Relaxed structures: NbTi3O8

Biaxial strain was applied to NbTi3O8 in the (100) plane. Positive strain is tensile. Indices refer to the conventional cell of the ordered crystal (C2/m). On the tetragonal axes of the simpler crystal in which Ti and Nb aren't told apart, (100) is of the type {100}. The atoms and the rest of the lattice relaxed, so that the only stress is the imposed one.

NbTi3O8 (C2/m), -2.4% biaxial strain in the (100) plane, relaxed in r2SCAN (VASP):
{"group": "C2/m", "cell": {"a": 9.599, "b": 5.828, "c": 4.552, "beta": 90.48}, "sites": [["Nb", "2a", 0, 0, 0], ["O", "4i", 0.1573, 0, 0.2919], ["O", "4i", 0.158, 0.5, 0.2898], ["O", "8j", 0.094, 0.2519, 0.7867], ["Ti", "2b", 0, 0.5, 0], ["Ti", "4f", 0.25, 0.25, 0.5]]}

NbTi3O8 (C2/m), -2.4% biaxial strain in the (100) plane, relaxed in PBEsol (VASP):
{"group": "C2/m", "cell": {"a": 9.589, "b": 5.787, "c": 4.544, "beta": 90.49}, "sites": [["Nb", "2a", 0, 0, 0], ["O", "4i", 0.1574, 0, 0.291], ["O", "4i", 0.158, 0.5, 0.2889], ["O", "8j", 0.0939, 0.2521, 0.7859], ["Ti", "2b", 0, 0.5, 0], ["Ti", "4f", 0.25, 0.25, 0.5]]}

NbTi3O8 (C2/m), -1.2% biaxial strain in the (100) plane, relaxed in r2SCAN (VASP):
{"group": "C2/m", "cell": {"a": 9.466, "b": 5.9, "c": 4.608, "beta": 90.44}, "sites": [["Nb", "2a", 0, 0, 0], ["O", "4i", 0.1546, 0, 0.2994], ["O", "4i", 0.1554, 0.5, 0.2968], ["O", "8j", 0.0965, 0.2516, 0.7946], ["Ti", "2b", 0, 0.5, 0], ["Ti", "4f", 0.25, 0.25, 0.5]]}

NbTi3O8 (C2/m), -1.2% biaxial strain in the (100) plane, relaxed in PBEsol (VASP):
{"group": "C2/m", "cell": {"a": 9.454, "b": 5.858, "c": 4.6, "beta": 90.46}, "sites": [["Nb", "2a", 0, 0, 0], ["O", "4i", 0.1546, 0, 0.2988], ["O", "4i", 0.1554, 0.5, 0.2962], ["O", "8j", 0.0965, 0.2519, 0.794], ["Ti", "2b", 0, 0.5, 0], ["Ti", "4f", 0.25, 0.25, 0.5]]}

NbTi3O8 (C2/m), +1.2% biaxial strain in the (100) plane, relaxed in r2SCAN (VASP):
{"group": "C2/m", "cell": {"a": 9.187, "b": 6.043, "c": 4.72, "beta": 90.4}, "sites": [["Nb", "2a", 0, 0, 0], ["O", "4i", 0.1498, 0, 0.3117], ["O", "4i", 0.1508, 0.5, 0.3085], ["O", "8j", 0.101, 0.251, 0.8078], ["Ti", "2b", 0, 0.5, 0], ["Ti", "4f", 0.25, 0.25, 0.5]]}

NbTi3O8 (C2/m), +1.2% biaxial strain in the (100) plane, relaxed in PBEsol (VASP):
{"group": "C2/m", "cell": {"a": 9.167, "b": 6.0, "c": 4.712, "beta": 90.41}, "sites": [["Nb", "2a", 0, 0, 0], ["O", "4i", 0.1495, 0, 0.3118], ["O", "4i", 0.1504, 0.5, 0.3086], ["O", "8j", 0.1014, 0.2512, 0.8078], ["Ti", "2b", 0, 0.5, 0], ["Ti", "4f", 0.25, 0.25, 0.5]]}

NbTi3O8 (C2/m), +2.4% biaxial strain in the (100) plane, relaxed in r2SCAN (VASP):
{"group": "C2/m", "cell": {"a": 9.051, "b": 6.115, "c": 4.776, "beta": 90.38}, "sites": [["Nb", "2a", 0, 0, 0], ["O", "4i", 0.1484, 0, 0.3153], ["O", "4i", 0.1492, 0.5, 0.3122], ["O", "8j", 0.1025, 0.2506, 0.812], ["Ti", "2b", 0, 0.5, 0], ["Ti", "4f", 0.25, 0.25, 0.5]]}

NbTi3O8 (C2/m), +2.4% biaxial strain in the (100) plane, relaxed in PBEsol (VASP):
{"group": "C2/m", "cell": {"a": 9.026, "b": 6.071, "c": 4.768, "beta": 90.4}, "sites": [["Nb", "2a", 0, 0, 0], ["O", "4i", 0.1479, 0, 0.3159], ["O", "4i", 0.1487, 0.5, 0.3126], ["O", "8j", 0.1031, 0.2508, 0.8124], ["Ti", "2b", 0, 0.5, 0], ["Ti", "4f", 0.25, 0.25, 0.5]]}

NbTi3O8 (C2/m), +2.4% biaxial strain in the (100) plane, other dimensions held, relaxed in r2SCAN (VASP):
{"group": "C2/m", "cell": {"a": 9.327, "b": 6.115, "c": 4.776, "beta": 90.43}, "sites": [["Nb", "2a", 0, 0, 0], ["O", "4i", 0.1513, 0, 0.3098], ["O", "4i", 0.1524, 0.5, 0.3088], ["O", "8j", 0.0991, 0.2501, 0.8079], ["Ti", "2b", 0, 0.5, 0], ["Ti", "4f", 0.25, 0.25, 0.5]]}

NbTi3O8 (C2/m), +2.4% biaxial strain in the (100) plane, other dimensions held, relaxed in PBEsol (VASP):
{"group": "C2/m", "cell": {"a": 9.312, "b": 6.071, "c": 4.768, "beta": 90.44}, "sites": [["Nb", "2a", 0, 0, 0], ["O", "4i", 0.1512, 0, 0.3095], ["O", "4i", 0.1523, 0.5, 0.3086], ["O", "8j", 0.0992, 0.2503, 0.8076], ["Ti", "2b", 0, 0.5, 0], ["Ti", "4f", 0.25, 0.25, 0.5]]}
